Relaxed structures: HfZr3O8

A uniaxial stress strained HfZr3O8 along [001]. Positive strain is tensile. The atoms and the rest of the lattice relaxed, so that the only stress is the imposed one.

HfZr3O8 (P-4m2), -1% uniaxial strain along [001], relaxed in PBE (Quantum ESPRESSO):
{"group": "P-4m2", "cell": {"a": 3.62, "c": 10.439}, "sites": [["Hf", "1c", 0.5, 0.5, 0.5], ["O", "2g", 0, 0.5, 0.152], ["O", "2g", 0, 0.5, 0.4024], ["O", "2g", 0, 0.5, 0.6509], ["O", "2g", 0, 0.5, 0.9016], ["Zr", "1b", 0.5, 0.5, 0], ["Zr", "2e", 0, 0, 0.2504]]}

HfZr3O8 (P-4m2), -2% uniaxial strain along [001], relaxed in PBE (Quantum ESPRESSO):
{"group": "P-4m2", "cell": {"a": 3.624, "c": 10.334}, "sites": [["Hf", "1c", 0.5, 0.5, 0.5], ["O", "2g", 0, 0.5, 0.1505], ["O", "2g", 0, 0.5, 0.401], ["O", "2g", 0, 0.5, 0.6494], ["O", "2g", 0, 0.5, 0.9001], ["Zr", "1b", 0.5, 0.5, 0], ["Zr", "2e", 0, 0, 0.2504]]}

HfZr3O8 (P-4m2), -3% uniaxial strain along [001], relaxed in PBE (Quantum ESPRESSO):
{"group": "P-4m2", "cell": {"a": 3.628, "c": 10.228}, "sites": [["Hf", "1c", 0.5, 0.5, 0.5], ["O", "2g", 0, 0.5, 0.149], ["O", "2g", 0, 0.5, 0.3995], ["O", "2g", 0, 0.5, 0.648], ["O", "2g", 0, 0.5, 0.8987], ["Zr", "1b", 0.5, 0.5, 0], ["Zr", "2e", 0, 0, 0.2504]]}

HfZr3O8 (P-4m2), -3% uniaxial strain along [001], other dimensions held, relaxed in PBE (Quantum ESPRESSO):
{"group": "P-4m2", "cell": {"a": 3.616, "c": 10.228}, "sites": [["Hf", "1c", 0.5, 0.5, 0.5], ["O", "2g", 0, 0.5, 0.1486], ["O", "2g", 0, 0.5, 0.3991], ["O", "2g", 0, 0.5, 0.6476], ["O", "2g", 0, 0.5, 0.8982], ["Zr", "1b", 0.5, 0.5, 0], ["Zr", "2e", 0, 0, 0.2504]]}
